Relaxed structures: HfCo5

In HfCo5, one Co atom in 20 (16-fold site) was replaced by Ni, Cu or Rh. All runs used one cell of 24 atoms, in which the atoms and the lattice relaxed.

HfCo5 (F-43m), spin-polarized, relaxed in PBEsol:
{"group": "F-43m", "cell": {"a": 6.603}, "sites": [["Co", "4c", 0.25, 0.25, 0.25], ["Co", "16e", 0.1241, 0.1241, 0.6241], ["Hf", "4a", 0, 0, 0]]}

Ni substituting for Co (16-fold site) in HfCo5 (F-43m), 1 in 20, spin-polarized, relaxed in PBEsol:
{"group": "P-43m", "cell": {"a": 6.604}, "sites": [["Co", "3c", 0, 0.5, 0.5], ["Co", "4e", 0.3744, 0.3744, 0.3744], ["Co", "12i", 0.1261, 0.1261, 0.3742], ["Hf", "4e", 0.2492, 0.2492, 0.7508], ["Ni", "1a", 0, 0, 0]]}

Cu substituting for Co (16-fold site) in HfCo5 (F-43m), 1 in 20, spin-polarized, relaxed in PBEsol:
{"group": "P-43m", "cell": {"a": 6.609}, "sites": [["Co", "3c", 0, 0.5, 0.5], ["Co", "4e", 0.3745, 0.3745, 0.3745], ["Co", "12i", 0.1269, 0.1269, 0.3756], ["Cu", "1a", 0, 0, 0], ["Hf", "4e", 0.2503, 0.2503, 0.7497]]}

Rh substituting for Co (16-fold site) in HfCo5 (F-43m), 1 in 20, spin-polarized, relaxed in PBEsol:
{"group": "P-43m", "cell": {"a": 6.623}, "sites": [["Co", "3c", 0, 0.5, 0.5], ["Co", "4e", 0.3745, 0.3745, 0.3745], ["Co", "12i", 0.1271, 0.1271, 0.3765], ["Hf", "4e", 0.2496, 0.2496, 0.7504], ["Rh", "1a", 0, 0, 0]]}
